Relaxed structures: MoRu3

Biaxial strain was applied to MoRu3 in the (0001) plane. Positive strain is tensile. The atoms and the rest of the lattice relaxed, so that the only stress is the imposed one.

MoRu3 (P63/mmc), relaxed in r2SCAN+D3(BJ) (our DFT code):
{"group": "P6_3/mmc", "cell": {"a": 5.438, "c": 4.314}, "sites": [["Mo", "2c", "1/3", "2/3", 0.25], ["Ru", "6h", 0.1665, 0.3331, 0.75]]}

MoRu3 (P63/mmc), -1.5% biaxial strain in the (0001) plane, relaxed in r2SCAN (our DFT code):
{"group": "P6_3/mmc", "cell": {"a": 5.378, "c": 4.366}, "sites": [["Mo", "2c", "1/3", "2/3", 0.25], ["Ru", "6h", 0.1663, 0.3327, 0.75]]}

MoRu3 (P63/mmc), -1.5% biaxial strain in the (0001) plane, relaxed in PBE (our DFT code):
{"group": "P6_3/mmc", "cell": {"a": 5.41, "c": 4.394}, "sites": [["Mo", "2c", "1/3", "2/3", 0.25], ["Ru", "6h", 0.1663, 0.3327, 0.75]]}

MoRu3 (P63/mmc), +1.5% biaxial strain in the (0001) plane, relaxed in r2SCAN (our DFT code):
{"group": "P6_3/mmc", "cell": {"a": 5.542, "c": 4.288}, "sites": [["Mo", "2c", "1/3", "2/3", 0.25], ["Ru", "6h", 0.1669, 0.3339, 0.75]]}

MoRu3 (P63/mmc), +1.5% biaxial strain in the (0001) plane, relaxed in PBE (our DFT code):
{"group": "P6_3/mmc", "cell": {"a": 5.575, "c": 4.316}, "sites": [["Mo", "2c", "1/3", "2/3", 0.25], ["Ru", "6h", 0.1669, 0.3338, 0.75]]}

MoRu3 (P63/mmc), +3% biaxial strain in the (0001) plane, relaxed in r2SCAN (our DFT code):
{"group": "P6_3/mmc", "cell": {"a": 5.624, "c": 4.24}, "sites": [["Mo", "2c", "1/3", "2/3", 0.25], ["Ru", "6h", 0.1677, 0.3353, 0.75]]}

MoRu3 (P63/mmc), +3% biaxial strain in the (0001) plane, relaxed in PBE (our DFT code):
{"group": "P6_3/mmc", "cell": {"a": 5.657, "c": 4.27}, "sites": [["Mo", "2c", "1/3", "2/3", 0.25], ["Ru", "6h", 0.1676, 0.3351, 0.75]]}

MoRu3 (P63/mmc), +3% biaxial strain in the (0001) plane, relaxed in PBEsol (VASP):
{"group": "P6_3/mmc", "cell": {"a": 5.588, "c": 4.219}, "sites": [["Mo", "2c", "1/3", "2/3", 0.25], ["Ru", "6h", 0.1671, 0.3343, 0.75]]}

MoRu3 (P63/mmc), +3% biaxial strain in the (0001) plane, relaxed in r2SCAN+D3(BJ) (our DFT code):
{"group": "P6_3/mmc", "cell": {"a": 5.601, "c": 4.228}, "sites": [["Mo", "2c", "1/3", "2/3", 0.25], ["Ru", "6h", 0.1675, 0.3351, 0.75]]}

MoRu3 (P63/mmc), +3% biaxial strain in the (0001) plane, other dimensions held, relaxed in r2SCAN (our DFT code):
{"group": "P6_3/mmc", "cell": {"a": 5.624, "c": 4.328}, "sites": [["Mo", "2c", "1/3", "2/3", 0.25], ["Ru", "6h", 0.1673, 0.3346, 0.75]]}

MoRu3 (P63/mmc), +3% biaxial strain in the (0001) plane, other dimensions held, relaxed in PBE (our DFT code):
{"group": "P6_3/mmc", "cell": {"a": 5.657, "c": 4.356}, "sites": [["Mo", "2c", "1/3", "2/3", 0.25], ["Ru", "6h", 0.1672, 0.3344, 0.75]]}
